Relaxed structures: AlP

In AlP, every P atom was replaced by As or Sb. Each began in the structure of AlP, and the atoms and the lattice relaxed within its symmetry.

AlAs (P63mc), held on the lattice of AlP, relaxed in PBEsol:
{"group": "P6_3mc", "cell": {"a": 3.861, "c": 6.339}, "sites": [["Al", "2b", "1/3", "2/3", 0.0003], ["As", "2b", "1/3", "2/3", 0.3747]]}
